Computed properties of Ti4Ta4CrMo (P-1)

Ti4Ta4CrMo was built from Ti2Ta2Mo (C2/m) by replacing 50% of the Mo by Cr in an ordered pattern.

The geometry is from r2SCAN (500 eV cutoff) under symmetry constraints. Values from the hybrid HSE06 and PBEsol follow a separate relaxation.

Computing times, on virtual CPUs of a shared AMD EPYC server
Method | k-points | One run
r2SCAN | 7×7×6 | 3.2 min on 1 CPU
PBEsol | 7×7×6 | 1.8 min on 1 CPU
r2SCAN (second run) | 7×7×6 | 68 s on 2 CPUs
HSE06 | 7×7×6 | 2.1 min on 8 CPUs
HSE12s | 7×7×6 | 1.7 min on 8 CPUs
One run is the wall time to compute the 10-atom cell from scratch, at fixed geometry with those k-points, plus any analysis of its bands, orbitals and charges, which differs between methods.

The properties listed below are for a state with no moment on Cr. HSE06 tends to make a metal's bands too wide and its moments too large, so a GGA is often nearer to measurement. The density of states is a broadened average over interpolated bands, and can be 20% or more from the value at the Fermi level itself.

The crystal is triclinic (P-1). Its primitive cell in POSCAR format:
Ti4Ta4CrMo
1.0
5.1314 -1.58 0.0213
0.0538 1.5802 5.1271
-0.0036 -6.3318 0.0035
Ti Cr Mo Ta
4 1 1 4
Direct
0.6309 0.8102 0.2913
0.6327 0.8072 0.7971
0.3691 0.1898 0.7087
0.3673 0.1928 0.2029
0 0 0
0 0 0.5
0.1967 0.6268 0.1022
0.1973 0.6265 0.6121
0.8033 0.3732 0.8978
0.8027 0.3735 0.3879

Formation energy (eV/atom): r2SCAN gives 0.021, HSE06 gives 0.084, PBEsol gives −0.006
Volume per atom (Å³): r2SCAN gives 16.66, HSE06 gives 16.69, PBEsol gives 16.22
Bulk modulus (GPa): PBEsol gives 171
Density of states within 0.4 eV of E_F (states/eV per atom): r2SCAN gives 1.19, HSE06 gives 0.86, PBEsol gives 1.28
Shear modulus (GPa): PBEsol gives 56
Debye temperature from elasticity (K): PBEsol gives 299

It has no band gap in r2SCAN, and the states at the Fermi level are mainly Ti d and Ta d. It has none in HSE06 or HSE12s either.

At 0 K, r2SCAN finds no imaginary vibration at the zone centre. In r2SCAN it is unstable against its elements.